Monoclinic CoPdPtNi2 from first principles

This crystal was derived from CoPt2Ni2 (R3m; itself made from Ni by substitution) by making a 1 + 1 superlattice of Pt and Pd (11-20) planes.

PBEsol: plane-wave DFT (VASP), gave the structure
PET-OMat-S: machine-learned potential, relaxed for itself
r2SCAN: meta-GGA DFT (VASP), at the PBEsol geometry

Computing times, on virtual CPUs of a shared server
Method | k-points | One run
PBEsol (VASP) | 12×7×3 | 2.7 min on 8 CPUs
r2SCAN (VASP) | 12×7×3 | 8.7 min on 16 CPUs
PET-OMat-S | n/a | under 1 s on 1 CPU
One run is the wall time to compute the 10-atom cell from scratch, at fixed geometry with those k-points, plus any analysis of its bands, orbitals and charges, which differs between methods.

The density of states is a broadened average over interpolated bands, and can be 20% or more from the value at the Fermi level itself. The spins were started parallel, and another order may lie lower. The k-mesh alone can make changes of about 3% in the density of states, so its trend here is hardly resolved.

The crystal is monoclinic (Pm). Its primitive cell in POSCAR format:
CoPdPtNi2
1.0
0 0 -2.6251
0.664 -4.5039 0
-10.5057 -0.0021 0
Co Ni Pd Pt
2 4 2 2
Direct
0 0.0067 0.0081
0.5 0.4994 0.0102
0 0.3946 0.1911
0.5 0.8983 0.1886
0 0.2001 0.6003
0.5 0.7003 0.6002
0 0.7987 0.3951
0 0.6017 0.8055
0.5 0.2991 0.3972
0.5 0.1012 0.8036

Property | PBEsol | PET-OMat-S | r2SCAN
Formation energy (eV/atom) | 0.030 | 0.018 | n/a
Spin moment per atom (μB) | 0.72 | n/a | 0.81
Volume per atom (Å³) | 12.42 | 12.94 | n/a
Bulk modulus (GPa) | n/a | 195 | n/a
Density of states within 0.4 eV of E_F (states/eV per atom) | 1.31 | n/a | 0.96

It has no band gap in PBEsol, and the states at the Fermi level are mainly Ni d and Co d.

At 0 K, PET-OMat-S finds no imaginary vibration in a supercell of 80 atoms. In PBEsol it is unstable against its elements.